Relaxed structures: GeSiO4

Hydrostatic pressure was applied to GeSiO4. The atoms and the lattice relaxed at each pressure.

GeSiO4 (P63mc), unstable to distortion according to a learned potential, relaxed in PBEsol (GPAW):
{"group": "P6_3mc", "cell": {"a": 5.475, "c": 8.935}, "sites": [["Ge", "2b", "1/3", "2/3", 0.4376], ["O", "2b", "1/3", "2/3", 0.2437], ["O", "6c", 0.0114, 0.5057, 0.0021], ["Si", "2b", "1/3", "2/3", 0.0625]]}

GeSiO4 (P63mc), at 5 GPa, relaxed in PBEsol (GPAW):
{"group": "P6_3mc", "cell": {"a": 5.413, "c": 8.833}, "sites": [["Ge", "2b", "1/3", "2/3", 0.4377], ["O", "2b", "1/3", "2/3", 0.2437], ["O", "6c", 0.0114, 0.5057, 0.0021], ["Si", "2b", "1/3", "2/3", 0.0625]]}

GeSiO4 (P63mc), at 10 GPa, relaxed in PBEsol (GPAW):
{"group": "P6_3mc", "cell": {"a": 5.359, "c": 8.744}, "sites": [["Ge", "2b", "1/3", "2/3", 0.4377], ["O", "2b", "1/3", "2/3", 0.2437], ["O", "6c", 0.0115, 0.5057, 0.002], ["Si", "2b", "1/3", "2/3", 0.0625]]}

GeSiO4 (P63mc), at 20 GPa, relaxed in PBEsol (GPAW):
{"group": "P6_3mc", "cell": {"a": 5.27, "c": 8.593}, "sites": [["Ge", "2b", "1/3", "2/3", 0.4379], ["O", "2b", "1/3", "2/3", 0.2437], ["O", "6c", 0.0116, 0.5058, 0.002], ["Si", "2b", "1/3", "2/3", 0.0625]]}
